Relaxed structures: TaVS5

Hydrostatic pressure was applied to TaVS5. The atoms and the lattice relaxed at each pressure.

TaVS5 (Pm), at 3 GPa, spin-polarized, relaxed in PBE (GPAW):
{"group": "Pm", "cell": {"a": 4.678, "b": 4.085, "c": 7.381, "beta": 92.26}, "sites": [["S", "1a", 0.266, 0, 0.1122], ["S", "1a", 0.5323, 0, 0.5066], ["S", "1a", 0.7388, 0, 0.9101], ["S", "1b", 0.0626, 0.5, 0.683], ["S", "1b", 0.9158, 0.5, 0.2774], ["Ta", "1a", 0.2673, 0, 0.7763], ["V", "1a", 0.7173, 0, 0.2343]]}

TaVS5 (Pm), at 6 GPa, spin-polarized, relaxed in PBE (GPAW):
{"group": "Pm", "cell": {"a": 4.6, "b": 3.974, "c": 7.336, "beta": 93.11}, "sites": [["S", "1a", 0.2681, 0, 0.1097], ["S", "1a", 0.5244, 0, 0.5035], ["S", "1a", 0.7399, 0, 0.9119], ["S", "1b", 0.0399, 0.5, 0.672], ["S", "1b", 0.9394, 0.5, 0.2933], ["Ta", "1a", 0.2614, 0, 0.7736], ["V", "1a", 0.7269, 0, 0.2359]]}
